Relaxed structures: La4InTe2S

In La4InTe2S, every La atom was replaced by Y, Ce or Nd. Each began in the structure of La4InTe2S, and the atoms and the lattice relaxed within its symmetry.

La4InTe2S (I4/mmm), relaxed in PBEsol (VASP):
{"group": "I4/mmm", "cell": {"a": 6.29, "c": 12.527}, "sites": [["In", "2a", 0, 0, 0], ["La", "4c", 0, 0.5, 0], ["La", "4e", 0, 0, 0.2658], ["S", "2b", 0, 0, 0.5], ["Te", "4d", 0, 0.5, 0.25]]}

Nd4InTe2S (I4/mmm), held on the lattice of La4InTe2S, spin-polarized, relaxed in PBEsol (VASP):
{"group": "I4/mmm", "cell": {"a": 6.29, "c": 12.527}, "sites": [["In", "2a", 0, 0, 0], ["Nd", "4c", 0, 0.5, 0], ["Nd", "4e", 0, 0, 0.2717], ["S", "2b", 0, 0, 0.5], ["Te", "4d", 0, 0.5, 0.25]]}
